Relaxed structures: CuInSe2

In CuInSe2, every Se atom was replaced by S or Te. Each began in the structure of CuInSe2, and the atoms and the lattice relaxed within its symmetry.

CuInSe2 (I-42d), relaxed in r2SCAN+SOC:
{"group": "I-42d", "cell": {"a": 5.803, "c": 11.67}, "sites": [["Cu", "4a", 0, 0, 0], ["In", "4b", 0, 0, 0.5], ["Se", "8d", 0.2203, 0.75, 0.125]]}

CuInTe2 (I-42d), relaxed in r2SCAN+SOC:
{"group": "I-42d", "cell": {"a": 6.235, "c": 12.488}, "sites": [["Cu", "4a", 0, 0, 0], ["In", "4b", 0, 0, 0.5], ["Te", "8d", 0.2162, 0.75, 0.125]]}

CuInS2 (I-42d), held on the lattice of CuInSe2, relaxed in r2SCAN:
{"group": "I-42d", "cell": {"a": 5.804, "c": 11.671}, "sites": [["Cu", "4a", 0, 0, 0], ["In", "4b", 0, 0, 0.5], ["S", "8d", 0.2304, 0.75, 0.125]]}

CuInS2 (I-42d), held on the lattice of CuInSe2, relaxed in PBEsol:
{"group": "I-42d", "cell": {"a": 5.762, "c": 11.599}, "sites": [["Cu", "4a", 0, 0, 0], ["In", "4b", 0, 0, 0.5], ["S", "8d", 0.2232, 0.75, 0.125]]}
